Crystal record: La3Y2GaO9 (P3m1)

This crystal was modelled from La3Y2ScO9 (P3m1; itself made from La2O3 by substitution) by replacing Sc by Ga.

VASP relaxed the cell in HSE06, with PBE PAW potentials (O, Ga_d, Y_sv, La), a 520 eV cutoff, Gaussian smearing of 0.02 eV, 25% exact exchange screened at 0.2 1/Å, and energies, forces and stresses corrected to twice the k-points along each axis by r2SCAN's change. A copy was also relaxed with r2SCAN (VASP).

Computing times, on virtual CPUs of a shared Intel Xeon server
Method | k-points | One run
HSE06 (VASP) | 4×4×1 | 9.7 min on 16 CPUs
r2SCAN (VASP) | 8×8×2 | 3.9 min on 4 CPUs
M11 (VASP) | 4×4×1 | 9.6 min on 12 CPUs
One run is the wall time to compute the 15-atom cell from scratch, at fixed geometry with those k-points, plus any analysis of its bands, orbitals and charges, which differs between methods. Semilocal runs correct the energies, forces and stresses of HSE06 (VASP) for a coarse k-mesh, and a single run's time leaves them out.

A machine-learned potential finds that this structure, once disturbed, distorts and gains at least 111 meV per atom. The HSE06 k-mesh is coarse, which can put its gap about 0.05 eV off.

data_La3Y2GaO9
_symmetry_space_group_name_H-M 'P3m1'
_symmetry_Int_Tables_number 156
_cell_length_a 3.75
_cell_length_b 3.75
_cell_length_c 17.604
_cell_angle_alpha 90
_cell_angle_beta 90
_cell_angle_gamma 120
loop_
_atom_site_label
_atom_site_fract_x
_atom_site_fract_y
_atom_site_fract_z
O1 0.3333 0.6667 0.1172
O2 0 0 0.2194
O3 0.6667 0.3333 0.9934
O4 0.3333 0.6667 0.4424
O5 0 0 0.541
O6 0.6667 0.3333 0.3324
O7 0.3333 0.6667 0.8067
O8 0 0 0.9023
O9 0.6667 0.3333 0.6775
Ga1 0.3333 0.6667 0.9159
Y1 0.3333 0.6667 0.2437
Y2 0 0 0.4037
La1 0 0 0.0691
La2 0.3333 0.6667 0.5769
La3 0 0 0.7584

Method | Band gap (eV) | Formation energy (eV/atom) | Volume per atom (Å³) | Harmonic-mean electron mass (m_e)
HSE06 | 2.66 | −3.175 | 14.29 | n/a
r2SCAN | 1.70 | −3.337 | 14.39 | 0.882

In HSE06 the gap is nearly direct; the conduction edge is mainly Ga s and O p. M11 typically makes a semiconductor's gap 4.2 eV too wide. The hybrid M11 in the program VASP disagrees on the band gap, giving 8.23 eV. mBJ in the program VASP has no result, as it failed a test of convergence.

At 0 K, the machine-learned potential MACE-MPA-0+D3(BJ) finds it unstable, with imaginary vibration at the zone centre (down to 98i cm⁻¹).